Relaxed structures: Ga4NP2As

In Ga4NP2As, every Ga atom was replaced by B or Al. Each began in the structure of Ga4NP2As, and the atoms and the lattice relaxed within its symmetry.

Ga4NP2As (R3m), relaxed in r2SCAN (our DFT code):
{"group": "R3m", "cell": {"a": 3.745, "c": 36.687}, "sites": [["As", "3a", 0, 0, 0.4333], ["Ga", "3a", 0, 0, 0.0063], ["Ga", "3a", 0, 0, 0.2529], ["Ga", "3a", 0, 0, 0.4994], ["Ga", "3a", 0, 0, 0.7401], ["N", "3a", 0, 0, 0.687], ["P", "3a", 0, 0, 0.1888], ["P", "3a", 0, 0, 0.9422]]}

Ga4NP2As (R3m), relaxed in PBEsol (our DFT code):
{"group": "R3m", "cell": {"a": 3.734, "c": 36.705}, "sites": [["As", "3a", 0, 0, 0.4335], ["Ga", "3a", 0, 0, 0.0064], ["Ga", "3a", 0, 0, 0.253], ["Ga", "3a", 0, 0, 0.4996], ["Ga", "3a", 0, 0, 0.7397], ["N", "3a", 0, 0, 0.6867], ["P", "3a", 0, 0, 0.189], ["P", "3a", 0, 0, 0.9422]]}

Ga4NP2As (R3m), relaxed in AM05 (VASP):
{"group": "R3m", "cell": {"a": 3.737, "c": 36.723}, "sites": [["As", "3a", 0, 0, 0.5665], ["Ga", "3a", 0, 0, 0.2603], ["Ga", "3a", 0, 0, 0.5004], ["Ga", "3a", 0, 0, 0.747], ["Ga", "3a", 0, 0, 0.9937], ["N", "3a", 0, 0, 0.3132], ["P", "3a", 0, 0, 0.0579], ["P", "3a", 0, 0, 0.811]]}

Ga4NP2As (R3m), relaxed in HSE06 (our DFT code):
{"group": "R3m", "cell": {"a": 3.753, "c": 36.675}, "sites": [["As", "3a", 0, 0, 0.567], ["Ga", "3a", 0, 0, 0.2596], ["Ga", "3a", 0, 0, 0.5007], ["Ga", "3a", 0, 0, 0.7471], ["Ga", "3a", 0, 0, 0.9936], ["N", "3a", 0, 0, 0.3129], ["P", "3a", 0, 0, 0.0578], ["P", "3a", 0, 0, 0.8112]]}

Ga4NP2As (R3m), relaxed in r2SCAN0 (our DFT code):
{"group": "R3m", "cell": {"a": 3.729, "c": 36.416}, "sites": [["As", "3a", 0, 0, 0.567], ["Ga", "3a", 0, 0, 0.2594], ["Ga", "3a", 0, 0, 0.5008], ["Ga", "3a", 0, 0, 0.7472], ["Ga", "3a", 0, 0, 0.9937], ["N", "3a", 0, 0, 0.3129], ["P", "3a", 0, 0, 0.0577], ["P", "3a", 0, 0, 0.8113]]}

Ga4NP2As (R3m), relaxed in LDA (CP2K):
{"group": "R3m", "cell": {"a": 3.71, "c": 36.476}, "sites": [["As", "3a", 0, 0, 0.5666], ["Ga", "3a", 0, 0, 0.2602], ["Ga", "3a", 0, 0, 0.5004], ["Ga", "3a", 0, 0, 0.747], ["Ga", "3a", 0, 0, 0.9937], ["N", "3a", 0, 0, 0.3133], ["P", "3a", 0, 0, 0.0578], ["P", "3a", 0, 0, 0.811]]}

B4NP2As (R3m), unstable to distortion according to a learned potential, relaxed in PBEsol (our DFT code):
{"group": "R3m", "cell": {"a": 3.118, "c": 30.414}, "sites": [["As", "3a", 0, 0, 0.5671], ["B", "3a", 0, 0, 0.2605], ["B", "3a", 0, 0, 0.4996], ["B", "3a", 0, 0, 0.7469], ["B", "3a", 0, 0, 0.9946], ["N", "3a", 0, 0, 0.3117], ["P", "3a", 0, 0, 0.0584], ["P", "3a", 0, 0, 0.8112]]}

B4NP2As (R3m), unstable to distortion according to a learned potential, relaxed in AM05 (VASP):
{"group": "R3m", "cell": {"a": 3.118, "c": 30.431}, "sites": [["As", "3a", 0, 0, 0.4329], ["B", "3a", 0, 0, 0.0054], ["B", "3a", 0, 0, 0.2531], ["B", "3a", 0, 0, 0.5005], ["B", "3a", 0, 0, 0.7394], ["N", "3a", 0, 0, 0.6882], ["P", "3a", 0, 0, 0.1889], ["P", "3a", 0, 0, 0.9416]]}

B4NP2As (R3m), unstable to distortion according to a learned potential, relaxed in HSE06 (our DFT code):
{"group": "R3m", "cell": {"a": 3.118, "c": 30.41}, "sites": [["As", "3a", 0, 0, 0.5672], ["B", "3a", 0, 0, 0.2604], ["B", "3a", 0, 0, 0.4996], ["B", "3a", 0, 0, 0.7469], ["B", "3a", 0, 0, 0.9945], ["N", "3a", 0, 0, 0.3117], ["P", "3a", 0, 0, 0.0584], ["P", "3a", 0, 0, 0.8112]]}

B4NP2As (R3m), unstable to distortion according to a learned potential, relaxed in r2SCAN0 (our DFT code):
{"group": "R3m", "cell": {"a": 3.114, "c": 30.356}, "sites": [["As", "3a", 0, 0, 0.4328], ["B", "3a", 0, 0, 0.0054], ["B", "3a", 0, 0, 0.2531], ["B", "3a", 0, 0, 0.5004], ["B", "3a", 0, 0, 0.7397], ["N", "3a", 0, 0, 0.6884], ["P", "3a", 0, 0, 0.1887], ["P", "3a", 0, 0, 0.9416]]}

Al4NP2As (R3m), unstable to distortion according to a learned potential, relaxed in r2SCAN (our DFT code) (doubtful):
{"group": "R3m", "cell": {"a": 3.724, "c": 36.709}, "sites": [["Al", "3a", 0, 0, 0.0073], ["Al", "3a", 0, 0, 0.2532], ["Al", "3a", 0, 0, 0.4987], ["Al", "3a", 0, 0, 0.7387], ["As", "3a", 0, 0, 0.4325], ["N", "3a", 0, 0, 0.6873], ["P", "3a", 0, 0, 0.1889], ["P", "3a", 0, 0, 0.9434]]}

Al4NP2As (R3m), unstable to distortion according to a learned potential, relaxed in PBEsol (our DFT code):
{"group": "R3m", "cell": {"a": 3.715, "c": 36.754}, "sites": [["Al", "3a", 0, 0, 0.0075], ["Al", "3a", 0, 0, 0.2533], ["Al", "3a", 0, 0, 0.4987], ["Al", "3a", 0, 0, 0.7383], ["As", "3a", 0, 0, 0.4325], ["N", "3a", 0, 0, 0.6869], ["P", "3a", 0, 0, 0.1891], ["P", "3a", 0, 0, 0.9436]]}

Al4NP2As (R3m), unstable to distortion according to a learned potential, relaxed in AM05 (VASP):
{"group": "R3m", "cell": {"a": 3.719, "c": 36.782}, "sites": [["Al", "3a", 0, 0, 0.0075], ["Al", "3a", 0, 0, 0.2533], ["Al", "3a", 0, 0, 0.4988], ["Al", "3a", 0, 0, 0.7382], ["As", "3a", 0, 0, 0.4325], ["N", "3a", 0, 0, 0.6869], ["P", "3a", 0, 0, 0.1891], ["P", "3a", 0, 0, 0.9436]]}

Al4NP2As (R3m), unstable to distortion according to a learned potential, relaxed in HSE06 (our DFT code):
{"group": "R3m", "cell": {"a": 3.72, "c": 36.718}, "sites": [["Al", "3a", 0, 0, 0.2615], ["Al", "3a", 0, 0, 0.5013], ["Al", "3a", 0, 0, 0.7467], ["Al", "3a", 0, 0, 0.9926], ["As", "3a", 0, 0, 0.5676], ["N", "3a", 0, 0, 0.3128], ["P", "3a", 0, 0, 0.0565], ["P", "3a", 0, 0, 0.811]]}

Al4NP2As (R3m), unstable to distortion according to a learned potential, relaxed in r2SCAN0 (our DFT code):
{"group": "R3m", "cell": {"a": 3.706, "c": 36.61}, "sites": [["Al", "3a", 0, 0, 0.0074], ["Al", "3a", 0, 0, 0.2532], ["Al", "3a", 0, 0, 0.4986], ["Al", "3a", 0, 0, 0.7386], ["As", "3a", 0, 0, 0.4324], ["N", "3a", 0, 0, 0.6874], ["P", "3a", 0, 0, 0.1889], ["P", "3a", 0, 0, 0.9435]]}

Al4NP2As (R3m), unstable to distortion according to a learned potential, relaxed in LDA (CP2K):
{"group": "R3m", "cell": {"a": 3.689, "c": 36.436}, "sites": [["Al", "3a", 0, 0, 0.0074], ["Al", "3a", 0, 0, 0.2533], ["Al", "3a", 0, 0, 0.4988], ["Al", "3a", 0, 0, 0.7385], ["As", "3a", 0, 0, 0.4325], ["N", "3a", 0, 0, 0.6871], ["P", "3a", 0, 0, 0.189], ["P", "3a", 0, 0, 0.9434]]}

Al4NP2As (R3m), held on the lattice of Ga4NP2As, relaxed in r2SCAN (our DFT code):
{"group": "R3m", "cell": {"a": 3.745, "c": 36.686}, "sites": [["Al", "3a", 0, 0, 0.2612], ["Al", "3a", 0, 0, 0.5012], ["Al", "3a", 0, 0, 0.7467], ["Al", "3a", 0, 0, 0.9927], ["As", "3a", 0, 0, 0.5676], ["N", "3a", 0, 0, 0.3126], ["P", "3a", 0, 0, 0.0567], ["P", "3a", 0, 0, 0.8112]]}

Al4NP2As (R3m), held on the lattice of Ga4NP2As, relaxed in PBEsol (our DFT code):
{"group": "R3m", "cell": {"a": 3.734, "c": 36.705}, "sites": [["Al", "3a", 0, 0, 0.2616], ["Al", "3a", 0, 0, 0.5012], ["Al", "3a", 0, 0, 0.7466], ["Al", "3a", 0, 0, 0.9925], ["As", "3a", 0, 0, 0.5675], ["N", "3a", 0, 0, 0.313], ["P", "3a", 0, 0, 0.0565], ["P", "3a", 0, 0, 0.811]]}

Al4NP2As (R3m), held on the lattice of Ga4NP2As, relaxed in AM05 (VASP):
{"group": "R3m", "cell": {"a": 3.737, "c": 36.722}, "sites": [["Al", "3a", 0, 0, 0.2617], ["Al", "3a", 0, 0, 0.5011], ["Al", "3a", 0, 0, 0.7466], ["Al", "3a", 0, 0, 0.9924], ["As", "3a", 0, 0, 0.5675], ["N", "3a", 0, 0, 0.3131], ["P", "3a", 0, 0, 0.0566], ["P", "3a", 0, 0, 0.811]]}

Al4NP2As (R3m), held on the lattice of Ga4NP2As, relaxed in HSE06 (our DFT code):
{"group": "R3m", "cell": {"a": 3.753, "c": 36.672}, "sites": [["Al", "3a", 0, 0, 0.0074], ["Al", "3a", 0, 0, 0.2534], ["Al", "3a", 0, 0, 0.4989], ["Al", "3a", 0, 0, 0.7386], ["As", "3a", 0, 0, 0.4323], ["N", "3a", 0, 0, 0.6873], ["P", "3a", 0, 0, 0.1888], ["P", "3a", 0, 0, 0.9433]]}

Al4NP2As (R3m), held on the lattice of Ga4NP2As, relaxed in r2SCAN0 (our DFT code):
{"group": "R3m", "cell": {"a": 3.729, "c": 36.416}, "sites": [["Al", "3a", 0, 0, 0.2613], ["Al", "3a", 0, 0, 0.5012], ["Al", "3a", 0, 0, 0.7467], ["Al", "3a", 0, 0, 0.9926], ["As", "3a", 0, 0, 0.5677], ["N", "3a", 0, 0, 0.3126], ["P", "3a", 0, 0, 0.0567], ["P", "3a", 0, 0, 0.8112]]}
